Relaxed structures: TaRu3Co2Al4

One point defect at a time was put into TaRu3Co2Al4: Co vacancy (next to 8 Al, 4 Co and 2 Ru); Ru vacancy (next to 4 Al, 2 Co, 4 Ru and 4 Ta). The perfect cell has 40 atoms. Its lattice was held, and the atoms relaxed.

A neutral Co vacancy (next to 8 Al, 4 Co and 2 Ru) in TaRu3Co2Al4 (Amm2), 40-atom cell, spin-polarized, relaxed in PBEsol:
39
Lattice="6.0657 4.1787 0 6.0657 -4.1787 0 3.0329 2.0893 -10.2996" pbc="T T T"
Al 6.066 2.106 -10.269
Al 9.101 2.107 -10.268
Al 12.129 2.071 -10.268
Al 9.099 6.251 -10.269
Co 10.647 -0.001 -10.23
Co 7.582 4.179 -10.248
Co 10.583 4.179 -10.23
Al 6.099 -0.001 -8.41
Al 9.066 0.001 -8.41
Co 4.549 2.089 -8.311
Co 7.581 2.127 -8.281
Co 10.615 2.089 -8.307
Co 13.649 2.051 -8.281
Al 6.07 4.18 -8.348
Al 9.094 4.178 -8.348
Ru 4.555 -0.001 -6.262
Ru 7.582 0 -6.303
Ru 10.609 0.001 -6.262
Ta 3.033 2.088 -6.247
Ta 6.065 2.09 -6.247
Ta 9.099 2.09 -6.244
Ta 12.131 2.089 -6.244
Ru 7.582 4.179 -6.243
Ru 7.585 -2.084 -4.123
Al 3.025 -0.005 -4.053
Al 6.077 -0.005 -4.06
Al 9.087 0.005 -4.06
Ru 4.549 2.089 -4.123
Ru 7.58 2.084 -4.123
Ru 10.615 2.089 -4.106
Al 6.074 4.184 -4.053
Al 9.087 -2.09 -1.952
Ru 1.516 0 -1.97
Ru 4.551 0.011 -1.992
Ru 7.582 0 -1.969
Ru 10.613 -0.011 -1.992
Al 6.077 2.09 -1.952
Al 6.079 -2.089 -1.946
Al 9.085 2.089 -1.946

A neutral Co vacancy (next to 8 Al, 4 Co and 2 Ru) in TaRu3Co2Al4 (Amm2), 40-atom cell, spin-polarized, relaxed in r2SCAN (doubtful):
39
Lattice="6.0844 4.1904 0 6.0844 -4.1904 0 3.0422 2.0952 -10.3354" pbc="T T T"
Co 10.676 0 -10.266
Al 6.076 2.116 -10.318
Al 9.136 2.116 -10.317
Al 12.16 2.074 -10.317
Co 7.606 4.19 -10.29
Co 10.62 4.19 -10.266
Al 9.135 6.264 -10.318
Al 6.105 0 -8.424
Al 9.106 0 -8.424
Al 6.09 4.191 -8.375
Al 9.121 4.19 -8.375
Co 4.563 2.095 -8.343
Co 7.605 2.132 -8.333
Co 10.648 2.095 -8.34
Co 13.69 2.059 -8.333
Ru 4.568 0 -6.284
Ru 7.606 0 -6.324
Ru 10.644 0 -6.284
Ru 7.606 4.19 -6.266
Ta 3.042 2.094 -6.25
Ta 6.085 2.097 -6.25
Ta 9.127 2.097 -6.247
Ta 12.169 2.094 -6.247
Ru 7.609 -2.089 -4.14
Al 3.035 -0.005 -4.055
Al 6.093 -0.005 -4.062
Al 9.118 0.005 -4.062
Ru 4.563 2.095 -4.139
Ru 7.602 2.089 -4.14
Ru 10.648 2.095 -4.129
Al 6.091 4.195 -4.055
Al 6.102 -2.095 -1.968
Al 9.117 -2.095 -1.965
Ru 1.521 0 -1.976
Ru 4.564 0.006 -1.991
Ru 7.606 0 -1.976
Ru 10.647 -0.006 -1.991
Al 6.094 2.095 -1.965
Al 9.109 2.095 -1.968

A neutral Ru vacancy (next to 4 Al, 2 Co, 4 Ru and 4 Ta) in TaRu3Co2Al4 (Amm2), 40-atom cell, spin-polarized, relaxed in PBEsol:
39
Lattice="6.0657 4.1787 0 6.0657 -4.1787 0 3.0329 2.0893 -10.2996" pbc="T T T"
Al 6.069 2.088 -10.276
Al 9.096 2.091 -10.276
Al 12.14 2.091 -10.286
Al 15.156 2.087 -10.286
Co 10.615 4.179 -10.256
Co 7.591 0.002 -10.226
Co 10.615 0 -10.212
Co 7.574 4.176 -10.226
Al 6.051 0 -8.353
Al 9.113 4.179 -8.353
Al 9.146 0 -8.311
Al 12.084 0 -8.311
Co 4.546 2.081 -8.288
Co 7.582 2.089 -8.287
Co 10.619 2.098 -8.288
Co 13.648 2.089 -8.291
Ru 4.549 0 -6.265
Ru 7.531 0.001 -6.278
Ru 7.633 4.178 -6.278
Ta 9.135 -2.006 -6.238
Ta 9.138 2.007 -6.237
Ta 12.095 2.006 -6.238
Ta 6.026 2.172 -6.237
Ru 7.582 -2.089 -4.139
Al 3.036 0 -4.069
Al 6.063 0 -4.069
Al 9.099 0 -4.077
Ru 4.548 2.095 -4.13
Ru 7.582 2.089 -4.137
Ru 10.617 2.084 -4.13
Al 6.065 4.178 -4.077
Al 6.079 -2.093 -1.951
Al 9.085 -2.086 -1.951
Ru 1.522 0.004 -1.991
Ru 4.549 0 -1.982
Ru 7.577 -0.004 -1.991
Ru 10.615 0 -2.015
Al 6.075 2.093 -1.959
Al 9.089 2.086 -1.959

A neutral Ru vacancy (next to 4 Al, 2 Co, 4 Ru and 4 Ta) in TaRu3Co2Al4 (Amm2), 40-atom cell, spin-polarized, relaxed in r2SCAN (doubtful):
39
Lattice="6.0844 4.1904 0 6.0844 -4.1904 0 3.0422 2.0952 -10.3354" pbc="T T T"
Co 7.61 0.002 -10.274
Al 6.087 2.093 -10.313
Al 9.124 2.098 -10.313
Al 12.174 2.098 -10.323
Al 15.206 2.092 -10.323
Co 7.601 4.188 -10.274
Co 10.648 4.19 -10.291
Co 10.648 0 -10.249
Al 6.07 0 -8.384
Al 9.166 -0.001 -8.351
Al 12.129 0.001 -8.351
Al 9.141 4.191 -8.384
Co 4.561 2.088 -8.321
Co 7.606 2.095 -8.329
Co 10.65 2.103 -8.321
Co 13.69 2.095 -8.333
Ta 9.165 -2.009 -6.255
Ru 4.563 0 -6.285
Ru 7.557 0.001 -6.297
Ta 9.168 2.01 -6.254
Ta 12.13 2.009 -6.255
Ta 6.044 2.181 -6.254
Ru 7.654 4.19 -6.297
Ru 7.606 -2.095 -4.149
Al 3.044 0 -4.082
Al 6.082 0 -4.082
Al 9.119 0 -4.079
Ru 4.562 2.104 -4.142
Ru 7.606 2.095 -4.147
Ru 10.649 2.087 -4.142
Al 6.093 4.191 -4.079
Al 6.102 -2.099 -1.955
Al 9.109 -2.091 -1.955
Ru 1.529 0.004 -1.993
Ru 4.563 0 -1.99
Ru 7.598 -0.004 -1.993
Ru 10.648 0 -2.021
Al 6.1 2.099 -1.963
Al 9.111 2.091 -1.963
